Magnetic moments of RbCuNiF6 (C2/c)

The starting structure is that of RbCuFeF6 (Imma), with Fe replaced by Ni.

VASP relaxed the atoms and the lattice in PBE+U, with PBE PAW potentials (F, Ni_pv, Cu, Rb_sv), a 520 eV cutoff, Gaussian smearing of 0.05 eV, U = 6.2 eV on Ni d and 4×4×4 k-points along the computed cell's own vectors. r2SCAN was run once at that geometry, with no U, from the same starting spins. The spins are collinear and spin–orbit coupling is left out, so no moment has an orbital part. An atom's moment is the part within a sphere round it, so the atoms' moments needn't add up to the cell's. In a test, such moments on V to Ni lay typically 0.2 to 0.4 μB from measured ordered moments. In a test, a search of spin orders like the one below ended with antiparallel spins for three in four known antiferromagnets, and with parallel ones for seven in eight ferromagnets.

Computing times, on virtual CPUs of a shared server
Method | k-points | Work | Runs | Total CPU time
PBE+U (VASP) | 4×4×4 | 1 cell of 18 atoms, relaxed | 14 | 25 h
r2SCAN (VASP) | 4×4×4 | 1 cell of 18 atoms, fixed geometry | 1 | 3.4 h
A total includes any relaxation, mostly from another method's geometry, and further runs for band edges, spin states, other properties or references, whose cells and meshes can differ.

The relaxed crystal lies within 0.1 Å of the higher symmetry Imma. In a test of crystals so near a higher symmetry, about one in twenty had stopped over 1 meV per atom short of its minimum. The PBE+U formation energy is against the pure elements, each relaxed by the same method but with no U on Ni. It includes the fitted corrections of Wang et al. (2021) that the Materials Project uses: −0.462 eV for each F and −2.541 eV for each Ni. In a test on known compounds, such values lay typically 0.05 eV per atom from measured enthalpies, and over 0.18 in one case of ten. It doesn't show whether the crystal is stable against other compounds.

Net spin moment of the 18-atom cell: PBE+U gives 0.00 μB, r2SCAN gives 0.00 μB
Formation energy: PBE+U gives −2.277 eV/atom
Volume: PBE+U gives 15.05 Å³ per atom

In PBE+U the state given has antiparallel spins that cancel, and a gap at the computed k-points. Its spins started with sizes of 1 μB on Ni and 1 μB on Cu. The crystal was first relaxed from a start with parallel spins, and two other patterns of signs were then tried at that geometry. The lower lay 59 meV per atom of Cu or Ni below the first state, so it was relaxed in its turn and is the one given. The first had parallel spins, with a net moment of 7.45 μB for this cell. An order that wasn't tried may lie lower. The relaxation kept the symmetry of the atoms and their starting spins. Any distortions of under 0.02 Å were then averaged out. The crystal started in the space group Imma and ended in C2/c. That change may belong to this one state at 0 K, and need not be seen in a sample.

The crystal is monoclinic (C2/c). Its 18-atom cell in fractional coordinates:
a, b, c = 7.267, 7.267, 7.258 Å; α, β, γ = 119.62°, 120.37°, 90.08°
F 0.8297 0.0797 0.75
F 0.4409 0.6909 0.75
F 0.8179 0.6652 0.7354
F 0.4297 0.0825 0.7646
F 0.8169 0.0823 0.1455
F 0.4369 0.6714 0.3545
F 0.1703 0.9203 0.25
F 0.5591 0.3091 0.25
F 0.1821 0.3348 0.2646
F 0.5703 0.9175 0.2354
F 0.1831 0.9177 0.8545
F 0.5631 0.3286 0.6455
Ni 0.5 0 0.5
Ni 0 0 0
Cu 0.5 0 0
Cu 0.5 0.5 0.5
Rb 0.8821 0.6321 0.25
Rb 0.1179 0.3679 0.75

Spin moments in μB, in the same order of atoms:
PBE+U: 0.00 0.00 −0.14 0.14 0.10 −0.10 0.00 0.00 −0.14 0.14 0.10 −0.10 1.82 −1.82 0.97 −0.97 0.00 0.00
r2SCAN: 0.00 0.00 −0.15 0.15 0.08 −0.08 0.00 0.00 −0.15 0.15 0.08 −0.08 1.75 −1.75 1.06 −1.06 0.00 0.00